Relaxed structures: In3AlN3As

The amount of Sn in strained In3AlN3As was varied, by putting it in place of one In atom (site 2 of 3) in cells of 32 and 16 atoms. In each cell the atoms and the lattice normal to the strained plane relaxed.

In3AlN3As (Pm), under +2.4% of biaxial strain in the (100) plane (on the ordered crystal's own axes), relaxed in PBEsol (VASP):
{"group": "Pm", "cell": {"a": 5.774, "b": 3.747, "c": 6.414, "beta": 91.6}, "sites": [["Al", "1a", 0.4721, 0, 0.8778], ["As", "1b", 0.6168, 0.5, 0.6831], ["In", "1a", 0.9849, 0, 0.1597], ["In", "1b", 0.0654, 0.5, 0.6678], ["In", "1b", 0.4841, 0.5, 0.2948], ["N", "1a", 0.1482, 0, 0.8497], ["N", "1a", 0.6027, 0, 0.1477], ["N", "1b", 0.1058, 0.5, 0.3193]]}

In3AlN3As (Pm), under +2.4% of biaxial strain in the (100) plane (on the ordered crystal's own axes), relaxed in r2SCAN (VASP):
{"group": "Pm", "cell": {"a": 5.796, "b": 3.747, "c": 6.414, "beta": 91.66}, "sites": [["Al", "1a", 0.4721, 0, 0.8773], ["As", "1b", 0.6166, 0.5, 0.6843], ["In", "1a", 0.9847, 0, 0.1593], ["In", "1b", 0.0637, 0.5, 0.668], ["In", "1b", 0.4842, 0.5, 0.2956], ["N", "1a", 0.1506, 0, 0.8497], ["N", "1a", 0.602, 0, 0.1464], ["N", "1b", 0.1062, 0.5, 0.3195]]}

Sn substituting for In (site 2 of 3) in In3AlN3As (Pm), under +2.4% of biaxial strain in the (100) plane (on the ordered crystal's own axes), 8.33% Sn, relaxed in PBEsol (VASP):
32
Lattice="0 -6.2511 -5.8052 0 -6.5771 5.7904 -7.4931 -0.163 5.7978" pbc="T T T"
As -1.863 -8.373 -2.226
In -0.02 -11.815 -0.098
In -3.727 -5.401 -0.091
In -1.877 -8.552 0.369
In -1.87 -2.138 0.376
N -1.879 -10.797 0.597
N -1.867 -4.383 0.605
N -5.62 -4.382 0.674
N 0 -7.399 0.848
N -3.752 -7.406 0.852
Al -7.478 -7.282 2.718
Al -3.761 -7.282 2.718
Al -0.018 -7.284 2.714
Al -3.729 -0.869 2.722
In -5.62 -11.037 2.784
In -1.891 -11.013 2.78
Sn -5.62 -4.584 2.791
In -1.855 -4.598 2.787
N -3.753 -11.999 3.494
N -7.431 -5.542 3.463
N -3.809 -5.542 3.463
As -5.62 -8.568 3.565
As -1.884 -8.536 3.572
As -5.62 -2.135 3.597
In -7.486 -5.543 5.713
In -3.754 -5.543 5.713
In -5.62 -8.684 6.152
In -5.62 -2.312 6.202
N -5.62 -4.546 6.407
N -3.747 -7.562 6.646
N -7.488 -1.155 6.657
N -7.486 -5.748 9.299

Sn substituting for In (site 2 of 3) in In3AlN3As (Pm), under +2.4% of biaxial strain in the (100) plane (on the ordered crystal's own axes), 16.7% Sn, relaxed in PBEsol (VASP):
16
Lattice="3.7466 0.1605 -5.8031 3.7466 -0.1605 5.8031 -3.7466 -6.4141 -0.0101" pbc="T T T"
Al 3.776 -0.708 -3.085
Sn 1.873 -4.422 -2.989
N 0.039 -5.398 -2.325
As 1.873 -1.928 -2.214
In 0.007 -5.392 -0.089
In 3.74 -5.392 -0.089
In 1.873 -2.15 0.39
In 5.62 -2.113 0.373
N 1.873 -4.384 0.594
N -1.873 -4.377 0.673
N 0.008 -0.987 0.853
N 3.739 -0.987 0.853
Al 3.717 -0.868 2.718
In 1.873 -4.633 2.772
N -0.039 -5.559 3.478
As 1.873 -2.17 3.576

Sn substituting for In (site 2 of 3) in In3AlN3As (Pm), under +2.4% of biaxial strain in the (100) plane (on the ordered crystal's own axes), 16.7% Sn, relaxed in r2SCAN (VASP):
16
Lattice="3.7466 0.1622 -5.8297 3.7466 -0.1622 5.8297 -3.7466 -6.4141 -0.0083" pbc="T T T"
Al 3.774 -0.71 -3.098
Sn 1.873 -4.422 -3.006
N 0.042 -5.405 -2.34
As 1.873 -1.926 -2.227
In 0.008 -5.393 -0.089
In 3.739 -5.393 -0.089
In 1.873 -2.147 0.38
In 5.62 -2.112 0.365
N 1.873 -4.382 0.603
N -1.873 -4.376 0.682
N 0.007 -0.988 0.873
N 3.739 -0.988 0.873
Al 3.719 -0.873 2.732
In 1.873 -4.625 2.787
N -0.042 -5.568 3.49
As 1.873 -2.16 3.593
